Relaxed structures: Nb2CAs

In Nb2CAs, one As atom in 8 was replaced by P, Ge or Bi. All runs used one cell of 32 atoms, in which the atoms and the lattice relaxed.

P substituting for As in Nb2CAs (P63/mmc), 1 in 8, relaxed in r2SCAN (VASP):
{"group": "P-6m2", "cell": {"a": 6.678, "c": 11.831}, "sites": [["As", "1d", "1/3", "2/3", 0.5], ["As", "3j", 0.0013, 0.5007, 0], ["As", "3k", 0.3338, 0.1669, 0.5], ["C", "2i", "2/3", "1/3", 0.2476], ["C", "6n", 0.1665, 0.333, 0.2494], ["Nb", "2g", 0, 0, 0.3441], ["Nb", "2h", "1/3", "2/3", 0.1554], ["Nb", "6n", 0.3275, 0.1638, 0.1528], ["Nb", "6n", 0.5004, 0.0008, 0.3432], ["P", "1a", 0, 0, 0]]}

P substituting for As in Nb2CAs (P63/mmc), 1 in 8, relaxed in PBEsol (VASP):
{"group": "P-6m2", "cell": {"a": 6.591, "c": 11.854}, "sites": [["As", "1d", "1/3", "2/3", 0.5], ["As", "3j", 0.0015, 0.5007, 0], ["As", "3k", 0.334, 0.167, 0.5], ["C", "2i", "2/3", "1/3", 0.2472], ["C", "6n", 0.1664, 0.3328, 0.2494], ["Nb", "2g", 0, 0, 0.3442], ["Nb", "2h", "1/3", "2/3", 0.1553], ["Nb", "6n", 0.3277, 0.1639, 0.1525], ["Nb", "6n", 0.5005, 0.0011, 0.3431], ["P", "1a", 0, 0, 0]]}

Ge substituting for As in Nb2CAs (P63/mmc), 1 in 8, relaxed in r2SCAN (VASP):
{"group": "P-6m2", "cell": {"a": 6.675, "c": 11.906}, "sites": [["As", "1d", "1/3", "2/3", 0.5], ["As", "3j", 0.0004, 0.5002, 0], ["As", "3k", 0.3335, 0.1668, 0.5], ["C", "2i", "2/3", "1/3", 0.2507], ["C", "6n", 0.1662, 0.3323, 0.25], ["Ge", "1a", 0, 0, 0], ["Nb", "2g", 0, 0, 0.3447], ["Nb", "2h", "1/3", "2/3", 0.1562], ["Nb", "6n", 0.0011, 0.5005, 0.3451], ["Nb", "6n", 0.3337, 0.1669, 0.1558]]}

Ge substituting for As in Nb2CAs (P63/mmc), 1 in 8, relaxed in PBEsol (VASP):
{"group": "P-6m2", "cell": {"a": 6.59, "c": 11.93}, "sites": [["As", "1d", "1/3", "2/3", 0.5], ["As", "3j", 0.0002, 0.5001, 0], ["As", "3k", 0.3335, 0.1667, 0.5], ["C", "2i", "2/3", "1/3", 0.2508], ["C", "6n", 0.1662, 0.3325, 0.25], ["Ge", "1a", 0, 0, 0], ["Nb", "2g", 0, 0, 0.3447], ["Nb", "2h", "1/3", "2/3", 0.156], ["Nb", "6n", 0.0008, 0.5004, 0.3452], ["Nb", "6n", 0.3343, 0.1672, 0.1559]]}

Bi substituting for As in Nb2CAs (P63/mmc), 1 in 8, relaxed in r2SCAN (VASP):
{"group": "P-6m2", "cell": {"a": 6.703, "c": 12.054}, "sites": [["As", "1d", "1/3", "2/3", 0.5], ["As", "3j", 0.5018, 0.0036, 0], ["As", "3k", 0.3322, 0.1661, 0.5], ["Bi", "1a", 0, 0, 0], ["C", "2i", "2/3", "1/3", 0.258], ["C", "6n", 0.1672, 0.3344, 0.2521], ["Nb", "2g", 0, 0, 0.3456], ["Nb", "2h", "1/3", "2/3", 0.1573], ["Nb", "6n", 0.0034, 0.5017, 0.3476], ["Nb", "6n", 0.345, 0.1725, 0.164]]}

Bi substituting for As in Nb2CAs (P63/mmc), 1 in 8, relaxed in PBEsol (VASP):
{"group": "P-6m2", "cell": {"a": 6.604, "c": 12.112}, "sites": [["As", "1d", "1/3", "2/3", 0.5], ["As", "3j", 0.5021, 0.0042, 0], ["As", "3k", 0.332, 0.166, 0.5], ["Bi", "1a", 0, 0, 0], ["C", "2i", "2/3", "1/3", 0.2585], ["C", "6n", 0.1673, 0.3347, 0.2522], ["Nb", "2g", 0, 0, 0.3459], ["Nb", "2h", "1/3", "2/3", 0.1572], ["Nb", "6n", 0.0034, 0.5017, 0.3481], ["Nb", "6n", 0.345, 0.1725, 0.164]]}
